Relaxed structures: LaSb2

Films of LaSb2 with (100) faces were cut to different thicknesses. Each has the bulk's composition, and bare surfaces. The in-plane lattice was held at the bulk's, and all atoms relaxed.

LaSb2 (P4/nmm), relaxed in N12 (VASP):
{"group": "P4/nmm", "origin": 2, "cell": {"a": 4.523, "c": 8.436}, "sites": [["La", "2c", 0.25, 0.25, 0.301], ["Sb", "2a", 0.25, 0.75, 0], ["Sb", "2c", 0.25, 0.25, 0.6827]]}

The (100) surface of LaSb2 (P4/nmm), 4.5 Å film, relaxed in PBEsol (our DFT code):
6
Lattice="4.5192 0 0 0 8.5885 0 0 0 15.2613" pbc="T T F"
Sb 0 5.844 6.361
Sb 2.26 8.438 6.665
La 0 2.711 6.766
La 2.26 5.877 8.496
Sb 0 0.15 8.596
Sb 2.26 2.745 8.9

The (100) surface of LaSb2 (P4/nmm), 4.5 Å film, relaxed in N12 (VASP):
6
Lattice="4.5222 0 0 0 8.4405 0 0 0 15.2613" pbc="T T F"
Sb 0 5.81 6.332
Sb 2.261 8.321 6.678
La 0 2.677 6.762
La 2.261 5.763 8.499
Sb 0 0.119 8.584
Sb 2.261 2.631 8.93

The (100) surface of LaSb2 (P4/nmm), 9.0 Å film, relaxed in PBEsol (our DFT code):
12
Lattice="4.5192 0 0 0 8.5885 0 0 0 19.7838" pbc="T T F"
La 0 1.161 6.302
Sb 2.26 7.382 6.501
Sb 0 4.901 7.028
Sb 2.26 2.918 7.866
Sb 0 8.222 8.979
La 2.26 5.92 9.466
La 0 2.668 10.318
Sb 2.26 0.367 10.805
Sb 0 5.67 11.918
Sb 2.26 3.688 12.756
Sb 0 1.207 13.282
La 2.26 7.427 13.482

The (100) surface of LaSb2 (P4/nmm), 9.0 Å film, relaxed in N12 (VASP):
12
Lattice="4.5222 0 0 0 8.4405 0 0 0 19.7838" pbc="T T F"
La 0 1.145 6.248
Sb 2.261 7.266 6.541
Sb 0 4.666 7.111
Sb 2.261 2.75 7.892
Sb 0 8.077 8.96
La 2.261 5.783 9.493
La 0 2.657 10.29
Sb 2.261 0.363 10.824
Sb 0 5.69 11.892
Sb 2.261 3.775 12.673
Sb 0 1.174 13.243
La 2.261 7.296 13.536

The (100) surface of LaSb2 (P4/nmm), 13.6 Å film, relaxed in PBEsol (our DFT code):
18
Lattice="4.5192 0 0 0 8.5885 0 0 0 24.3064" pbc="T T F"
La 0 0.78 6.348
Sb 2.26 7.066 6.695
Sb 0 4.07 7.231
Sb 2.26 2.3 8.079
Sb 0 7.686 8.983
La 2.26 5.373 9.503
La 0 2.071 10.451
Sb 2.26 8.295 11.024
Sb 0 5.312 11.845
Sb 2.26 3.277 12.461
Sb 0 0.294 13.282
La 2.26 6.518 13.856
La 0 3.215 14.804
Sb 2.26 0.902 15.323
Sb 0 6.288 16.227
Sb 2.26 4.518 17.075
Sb 0 1.523 17.611
La 2.26 7.809 17.958

The (100) surface of LaSb2 (P4/nmm), 13.6 Å film, relaxed in N12 (VASP):
18
Lattice="4.5222 0 0 0 8.4405 0 0 0 24.3064" pbc="T T F"
La 0 0.697 6.321
Sb 2.261 6.864 6.706
Sb 0 3.895 7.284
Sb 2.261 2.108 8.087
Sb 0 7.507 8.987
La 2.261 5.2 9.511
La 0 2.038 10.424
Sb 2.261 8.117 11.022
Sb 0 5.246 11.853
Sb 2.261 3.194 12.453
Sb 0 0.323 13.285
La 2.261 6.402 13.882
La 0 3.241 14.795
Sb 2.261 0.934 15.319
Sb 0 6.332 16.22
Sb 2.261 4.546 17.022
Sb 0 1.576 17.601
La 2.261 7.744 17.985

The (100) surface of LaSb2 (P4/nmm), 13.6 Å film, relaxed in r2SCAN (our DFT code):
18
Lattice="4.4345 0 0 0 9.503 0 0 0 24.3064" pbc="T T F"
La 0 1.207 6.399
Sb 2.217 8.389 6.618
Sb 0 4.491 7.1
Sb 2.217 2.947 8.205
Sb 0 8.785 8.922
La 2.217 6.267 9.266
La 0 2.312 10.671
Sb 2.217 9.266 10.977
Sb 0 5.812 11.648
Sb 2.217 3.691 12.658
Sb 0 0.237 13.329
La 2.217 7.191 13.635
La 0 3.236 15.04
Sb 2.217 0.718 15.385
Sb 0 6.556 16.101
Sb 2.217 5.011 17.206
Sb 0 1.114 17.688
La 2.217 8.296 17.907
